Magnetic moments of VFeO3 (R-3)

The starting structure is that of CoMnO3 (R-3), with Mn replaced by V, and Co replaced by Fe.

VASP relaxed the atoms and the lattice in PBE+U, with PBE PAW potentials (O, V_pv, Fe_pv), a 520 eV cutoff, Gaussian smearing of 0.05 eV, U = 3.25 eV on V d, U = 5.3 eV on Fe d and 6×6×6 k-points along the computed cell's own vectors. r2SCAN was run once at that geometry, with no U, from the same starting spins. The spins are collinear and spin–orbit coupling is left out, so no moment has an orbital part. An atom's moment is the part within a sphere round it, so the atoms' moments needn't add up to the cell's. In a test, such moments on V to Ni lay typically 0.2 to 0.4 μB from measured ordered moments. In a test, a search of spin orders like the one below ended with antiparallel spins for three in four known antiferromagnets, and with parallel ones for seven in eight ferromagnets.

Computing times, on virtual CPUs of a shared Intel Xeon server
Method | k-points | Work | Runs | Total CPU time
PBE+U (VASP) | 6×6×6 | 1 cell of 10 atoms, relaxed | 13 | 89 min
r2SCAN (VASP) | 6×6×6 | 1 cell of 10 atoms, fixed geometry | 1 | 16 min
A total includes any relaxation, mostly from another method's geometry, and further runs for band edges, spin states, other properties or references, whose cells and meshes can differ.

The PBE+U formation energy is against the pure elements, each relaxed by the same method but with no U on V or Fe. It includes the fitted corrections of Wang et al. (2021) that the Materials Project uses: −0.687 eV for each O, −1.700 eV for each V and −2.256 eV for each Fe. In a test on known compounds, such values lay typically 0.05 eV per atom from measured enthalpies, and over 0.18 in one case of ten. It doesn't show whether the crystal is stable against other compounds.

The crystal is trigonal, R-3 (No. 148, hexagonal axes), with a = 5.120 Å, c = 13.975 Å. These and the sites are of the conventional cell, and the computed one has 10 atoms.

Element | Site | Position | Spin moment in PBE+U (μB) | Spin moment in r2SCAN (μB)
O | 18f | 0.3621, 0.0299, 0.0837 | 0.17 | 0.19
V | 6c | 0, 0, 0.1508 | −1.77 | −1.59
Fe | 6c | 0, 0, 0.3562 | 4.24 | 4.01

Property | Method and value
Net spin moment of the 10-atom cell | PBE+U gives 6.00 μB, r2SCAN gives 6.00 μB
Formation energy | PBE+U gives −2.125 eV/atom
Volume | PBE+U gives 10.57 Å³ per atom

In PBE+U the state given has antiparallel spins that don't cancel, and a gap at the computed k-points. Its spins started with sizes of 3 μB on V and 5 μB on Fe. The crystal was first relaxed from a start with parallel spins, and two other patterns of signs were then tried at that geometry. The lower lay 112 meV per atom of Fe or V below the first state, so it was relaxed in its turn and is the one given. The first had parallel spins, with a net moment of 14.00 μB for this cell. An order that wasn't tried may lie lower. The relaxation kept the symmetry of the atoms and their starting spins. Any distortions of under 0.02 Å were then averaged out.